InAlO2 (R-3m)

This crystal was built from AuAlO2 (R-3m; itself made from FeO by substitution) by replacing Au by Ag, then replacing Ag by In.

How was it computed?
Structure relaxed by PBEsol in the program VASP. Relaxed separately: the machine-learned potential SevenNet-l3i5.

Computing times, on virtual CPUs of a shared server
Method | k-points | One run
PBEsol (VASP) | 15×15×15 | 3.8 min on 1 CPU
SevenNet-l3i5 | n/a | under 1 s on 1 CPU
One run is the wall time to compute the 4-atom cell from scratch, at fixed geometry with those k-points, plus any analysis of its bands, orbitals and charges, which differs between methods.

A machine-learned potential finds that this structure, once disturbed, distorts and gains at least 128 meV per atom. The density of states is a broadened average over interpolated bands, and can be 20% or more from the value at the Fermi level itself.

Where are the atoms?
data_InAlO2
_symmetry_space_group_name_H-M 'R-3m'
_symmetry_Int_Tables_number 166
_cell_length_a 2.9
_cell_length_b 2.9
_cell_length_c 19.07
_cell_angle_alpha 90
_cell_angle_beta 90
_cell_angle_gamma 120
loop_
_atom_site_label
_atom_site_fract_x
_atom_site_fract_y
_atom_site_fract_z
O1 0 0 0.2179
Al1 0 0 0.5
In1 0 0 0

What does the calculation predict?
Property | PBEsol | SevenNet-l3i5
Formation energy (eV/atom) | −2.071 | −1.967
Volume per atom (Å³) | 11.57 | 11.97
Density of states at E_F (states/eV per atom) | 0.11 | n/a

It has no band gap in PBEsol, and the states at the Fermi level are mainly In s, O p and In p.

What is known of its stability?
At 0 K, SevenNet-l3i5 finds it unstable against strain.